Relaxed structures: MnPtSe4

In MnPtSe4, one Mn atom in 6 was replaced by V or Cr. All runs used one cell of 36 atoms, in which the atoms and the lattice relaxed.

MnPtSe4 (C2/m), spin-polarized, not the ground state, relaxed in r2SCAN+rVV10 (our DFT code):
{"group": "C2/m", "cell": {"a": 12.579, "b": 3.668, "c": 6.322, "beta": 120.08}, "sites": [["Mn", "2a", 0, 0, 0], ["Pt", "2d", 0, 0.5, 0.5], ["Se", "4i", 0.1236, 0, 0.789], ["Se", "4i", 0.1253, 0.5, 0.2896]]}

MnPtSe4 (C2/m), spin-polarized, not the ground state, relaxed in rVV10 (our DFT code):
{"group": "C2/m", "cell": {"a": 12.593, "b": 3.718, "c": 6.431, "beta": 120.44}, "sites": [["Mn", "2a", 0, 0, 0], ["Pt", "2d", 0, 0.5, 0.5], ["Se", "4i", 0.1254, 0, 0.7979], ["Se", "4i", 0.1255, 0.5, 0.2853]]}

MnPtSe4 (C2/m), spin-polarized, not the ground state, relaxed in vdW-DF2 (VASP):
{"group": "C2/m", "cell": {"a": 13.498, "b": 3.78, "c": 6.534, "beta": 118.9}, "sites": [["Mn", "2a", 0, 0, 0], ["Pt", "2d", 0, 0.5, 0.5], ["Se", "4i", 0.1186, 0.5, 0.9581], ["Se", "4i", 0.1187, 0, 0.4461]]}

V substituting for Mn in MnPtSe4 (C2/m), 1 in 6, spin-polarized, not the ground state, relaxed in r2SCAN+rVV10 (our DFT code):
{"group": "C2/m", "cell": {"a": 12.674, "b": 10.968, "c": 12.642, "beta": 120.01}, "sites": [["Mn", "2d", 0, 0.5, 0.5], ["Mn", "4g", 0, 0.3314, 0], ["Mn", "4h", 0, 0.1664, 0.5], ["Pt", "4i", 0.2499, 0, 0.7517], ["Pt", "8j", 0.2486, 0.333, 0.7486], ["Se", "4i", 0.105, 0.5, 0.7273], ["Se", "4i", 0.1084, 0, 0.2334], ["Se", "4i", 0.1426, 0.5, 0.0184], ["Se", "4i", 0.1449, 0, 0.5224], ["Se", "8j", 0.1037, 0.1657, 0.7278], ["Se", "8j", 0.1058, 0.333, 0.2277], ["Se", "8j", 0.1428, 0.3328, 0.5184], ["Se", "8j", 0.1468, 0.1672, 0.0216], ["V", "2a", 0, 0, 0]]}

V substituting for Mn in MnPtSe4 (C2/m), 1 in 6, spin-polarized, not the ground state, relaxed in rVV10 (our DFT code):
{"group": "C2/m", "cell": {"a": 12.672, "b": 11.147, "c": 12.674, "beta": 119.04}, "sites": [["Mn", "2d", 0, 0.5, 0.5], ["Mn", "4g", 0, 0.3329, 0], ["Mn", "4h", 0, 0.1672, 0.5], ["Pt", "4i", 0.2496, 0, 0.7511], ["Pt", "8j", 0.2495, 0.3332, 0.7491], ["Se", "4i", 0.1014, 0.5, 0.7262], ["Se", "4i", 0.1026, 0, 0.2308], ["Se", "4i", 0.1427, 0.5, 0.0168], ["Se", "4i", 0.1433, 0, 0.5195], ["Se", "8j", 0.1003, 0.1664, 0.7262], ["Se", "8j", 0.1017, 0.3333, 0.2265], ["Se", "8j", 0.1425, 0.3335, 0.5164], ["Se", "8j", 0.1452, 0.1685, 0.0185], ["V", "2a", 0, 0, 0]]}

V substituting for Mn in MnPtSe4 (C2/m), 1 in 6, spin-polarized, not the ground state, relaxed in vdW-DF2 (VASP):
{"group": "C2/m", "cell": {"a": 13.361, "b": 11.365, "c": 13.095, "beta": 119.17}, "sites": [["Mn", "2c", 0, 0, 0.5], ["Mn", "4g", 0, 0.3325, 0], ["Mn", "4h", 0, 0.333, 0.5], ["Pt", "4i", 0.0012, 0.5, 0.7509], ["Pt", "8j", 0.0001, 0.1668, 0.2507], ["Se", "4i", 0.1186, 0.5, 0.4778], ["Se", "4i", 0.1196, 0, 0.7236], ["Se", "4i", 0.1202, 0.5, 0.98], ["Se", "4i", 0.1224, 0, 0.2283], ["Se", "8j", 0.1194, 0.3332, 0.2237], ["Se", "8j", 0.1204, 0.1667, 0.4806], ["Se", "8j", 0.1207, 0.3338, 0.7235], ["Se", "8j", 0.1214, 0.1683, 0.9785], ["V", "2a", 0, 0, 0]]}

Cr substituting for Mn in MnPtSe4 (C2/m), 1 in 6, spin-polarized, not the ground state, relaxed in r2SCAN+rVV10 (our DFT code) (doubtful):
{"group": "C2/m", "cell": {"a": 12.645, "b": 10.999, "c": 12.63, "beta": 119.85}, "sites": [["Cr", "2a", 0, 0, 0], ["Mn", "2c", 0, 0, 0.5], ["Mn", "4g", 0, 0.3323, 0], ["Mn", "4h", 0, 0.3334, 0.5], ["Pt", "4i", 0.0011, 0.5, 0.7513], ["Pt", "8j", 0.0001, 0.1668, 0.7495], ["Se", "4i", 0.1224, 0, 0.7275], ["Se", "4i", 0.1228, 0.5, 0.478], ["Se", "4i", 0.1234, 0, 0.2298], ["Se", "4i", 0.124, 0.5, 0.981], ["Se", "8j", 0.1218, 0.333, 0.227], ["Se", "8j", 0.1233, 0.3339, 0.7274], ["Se", "8j", 0.1236, 0.1678, 0.979], ["Se", "8j", 0.1242, 0.167, 0.4807]]}

Cr substituting for Mn in MnPtSe4 (C2/m), 1 in 6, spin-polarized, not the ground state, relaxed in rVV10 (our DFT code):
{"group": "C2/m", "cell": {"a": 12.658, "b": 11.156, "c": 12.632, "beta": 118.86}, "sites": [["Cr", "2a", 0, 0, 0], ["Mn", "2d", 0, 0.5, 0.5], ["Mn", "4g", 0, 0.3329, 0], ["Mn", "4h", 0, 0.1669, 0.5], ["Pt", "4i", 0.25, 0, 0.7515], ["Pt", "8j", 0.2491, 0.3331, 0.7495], ["Se", "4i", 0.1013, 0.5, 0.7266], ["Se", "4i", 0.1036, 0, 0.2298], ["Se", "4i", 0.1422, 0.5, 0.0159], ["Se", "4i", 0.1433, 0, 0.5194], ["Se", "8j", 0.1004, 0.1661, 0.7268], ["Se", "8j", 0.1018, 0.333, 0.2262], ["Se", "8j", 0.142, 0.3334, 0.5165], ["Se", "8j", 0.1439, 0.1685, 0.0182]]}

Cr substituting for Mn in MnPtSe4 (C2/m), 1 in 6, spin-polarized, not the ground state, relaxed in vdW-DF2 (VASP):
{"group": "C2/m", "cell": {"a": 13.341, "b": 11.387, "c": 13.09, "beta": 119.05}, "sites": [["Cr", "2a", 0, 0, 0], ["Mn", "2c", 0, 0, 0.5], ["Mn", "4g", 0, 0.3324, 0], ["Mn", "4h", 0, 0.3332, 0.5], ["Pt", "4i", 0.0012, 0.5, 0.7514], ["Pt", "8j", 0.0004, 0.1668, 0.7497], ["Se", "4i", 0.1186, 0.5, 0.4772], ["Se", "4i", 0.1198, 0, 0.7234], ["Se", "4i", 0.1204, 0, 0.2265], ["Se", "4i", 0.1204, 0.5, 0.9804], ["Se", "8j", 0.1189, 0.3328, 0.2229], ["Se", "8j", 0.1199, 0.1668, 0.4801], ["Se", "8j", 0.1202, 0.1685, 0.9782], ["Se", "8j", 0.1206, 0.3341, 0.7233]]}
